Trigonal MgHgO2 from first principles

This crystal was built from MgZnO2 (P3m1; itself made from ZnO by substitution) by replacing Zn by Hg.

How was it computed?
We optimised the atoms and lattice with plane-wave PBEsol in GPAW, keeping the symmetry. We then ran the hybrid HSEsol (our DFT code) on the result. For comparison we relaxed it with the machine-learned potential MACE-MPA-0.

Computing times, on virtual CPUs of a shared Intel Xeon (Granite Rapids) server
Method | k-points | One run
PBEsol (GPAW) | 12×12×7 | not given
r2SCAN (our DFT code) | 12×12×7 | 30 s on 1 CPU
HSEsol (our DFT code) | 7×7×4 | 1.9 min on 1 CPU
MACE-MPA-0 | n/a | 1.2 s on 1 CPU
One run is the wall time to compute the 4-atom cell from scratch, at fixed geometry with those k-points, plus any analysis of its bands, orbitals and charges, which differs between methods.

Spin-orbit coupling is left out of the properties listed below, though the crystal holds Hg.

Where are the atoms?
The crystal is trigonal (P3m1). Its primitive cell in POSCAR format:
MgHgO2
1.0
3.3804 0 0
-1.6902 2.9275 0
0 0 5.8421
O Mg Hg
2 1 1
Direct
0 0 0.8317
0.6667 0.3333 0.4045
0 0 0.4989
0.6667 0.3333 0.0255

Mg has 4 O at 1.94 to 2.03 Å; Hg has 4 O at 2.21 to 2.26 Å.

What does the calculation predict?
Property | Method and value
Band gap (eV) | PBEsol gives 0.00, HSEsol gives 0.86
Formation energy (eV/atom) | PBEsol gives −1.405, MACE-MPA-0 gives −1.484
Volume per atom (Å³) | PBEsol gives 14.45, MACE-MPA-0 gives 15.05
Bulk modulus (GPa) | MACE-MPA-0 gives 84
Highest TO phonon at Γ (cm⁻¹) | MACE-MPA-0 gives 536

It has no band gap in PBEsol. Local-orbital PBE in the program CP2K has no result, as it failed a test of convergence.

What is known of its stability?
At 0 K, PBEsol in our DFT code finds no imaginary vibration at the zone centre.